Relaxed structures: BiSbBr6

Sheets with different numbers of (001) layers were taken from layered BiSbBr6, stacked as in the bulk. Indices refer to the conventional cell of the ordered crystal (C2). Each sheet stands free in vacuum, and its atoms and in-plane lattice relaxed.

A sheet of BiSbBr6 (C2), 1 layer, relaxed in PBE+D3(BJ) (GPAW):
8
Lattice="7.0763 -0.0013 0 -3.537 6.1289 0 0 0 16.3496" pbc="T T F"
Br 6.487 0.941 6.51
Br 2.88 3.103 6.51
Br -0.52 5.147 6.51
Bi 1.769 1.021 8.175
Sb 1.77 5.107 8.175
Br 4.128 0.942 9.839
Br 0.659 3.103 9.839
Br 4.06 5.146 9.839

A sheet of BiSbBr6 (C2), 2 layers, relaxed in PBE+D3(BJ) (GPAW):
16
Lattice="7.072 -0.0006 0 -3.5343 6.1242 0 0 0 22.7731" pbc="T T F"
Br 6.489 0.928 6.491
Br 2.876 3.094 6.5
Br -0.517 5.139 6.505
Bi 1.767 1.019 8.173
Sb 1.771 5.102 8.16
Br 4.144 0.97 9.799
Br 0.632 3.102 9.812
Br 4.064 5.133 9.834
Br 5.316 2.965 12.939
Br 1.84 1.009 12.961
Br 1.751 5.117 12.974
Sb 4.141 0.994 14.613
Bi 0.604 3.034 14.601
Br 6.422 1.044 16.282
Br 2.956 2.956 16.273
Br -0.505 5.119 16.268
